Relaxed structures: Bi2Se3

One point defect at a time was put into a sheet of Bi2Se3: Se vacancy (3-fold site); Bi vacancy. The perfect cell has 35 atoms. Its lattice was held, and the atoms relaxed.

A neutral Se vacancy (3-fold site) in a sheet of Bi2Se3, 35-atom cell, relaxed in PBE (GPAW):
34
Lattice="8.3571 7.2374 0 -10.4463 3.6187 0 0 0 19.9908" pbc="T T F"
Se -4.124 2.399 6.509
Se -6.322 6.022 6.503
Se -2.054 5.989 6.503
Se 2.051 5.991 6.509
Se 6.287 6.083 6.503
Se -0.016 9.703 6.509
Bi -4.193 4.828 8.02
Bi 4.188 4.836 8.02
Bi -2.084 8.43 8.02
Bi 2.089 8.444 8.022
Bi -1.991 1.262 8.088
Bi -0.001 4.712 8.088
Bi -8.455 4.882 8.088
Se -10.44 3.622 10.002
Se -6.31 3.636 9.953
Se -2.09 3.611 10.002
Se 2.083 3.623 10.002
Se -4.179 7.237 10.002
Se 0.006 7.192 9.953
Se 4.215 7.265 9.953
Bi -4.2 2.434 11.934
Bi -6.261 6.026 11.942
Bi -2.088 6.04 11.942
Bi 2.119 6.039 11.934
Bi 6.26 6.028 11.942
Bi -0.008 9.62 11.934
Bi 0 2.412 11.98
Se -2.111 1.206 13.497
Se -8.346 4.806 13.497
Se -4.2 4.838 13.508
Se 0.011 4.844 13.497
Se 4.201 4.837 13.508
Se -2.09 8.418 13.508
Se 2.089 8.444 13.496

A neutral Bi vacancy in a sheet of Bi2Se3, 35-atom cell, spin-polarized, relaxed in PBE (GPAW):
34
Lattice="8.3571 7.2374 0 -10.4463 3.6187 0 0 0 19.9908" pbc="T T F"
Se -4.232 2.42 6.513
Se -0.129 2.463 6.474
Se -2.089 6.031 6.543
Se 2.109 5.981 6.513
Se -6.16 6.118 6.474
Se 6.301 6.073 6.513
Se 0.021 9.513 6.474
Bi -2.038 1.257 8.03
Bi 0 4.728 8.025
Bi 4.197 4.755 8.03
Bi -4.262 4.874 8.025
Bi -2.005 8.492 8.025
Bi 2.02 8.463 8.03
Se -0.012 0.012 10.03
Se -6.272 3.602 10.03
Se -2.072 3.636 10.02
Se 2.105 3.624 10.03
Se -4.172 7.213 10.02
Se -0.024 7.244 10.02
Se 4.179 7.237 10.077
Bi -4.269 2.435 11.864
Bi -0.016 2.408 11.937
Bi 2.115 5.941 11.864
Bi -6.264 6.047 11.937
Bi 6.333 6.098 11.864
Bi 0.012 9.638 11.937
Bi -2.089 6.031 11.991
Se -2.093 1.193 13.478
Se -8.357 4.825 13.496
Se -4.185 4.83 13.521
Se -0.002 4.817 13.521
Se 4.169 4.835 13.478
Se -2.082 8.446 13.521
Se 2.103 8.447 13.478
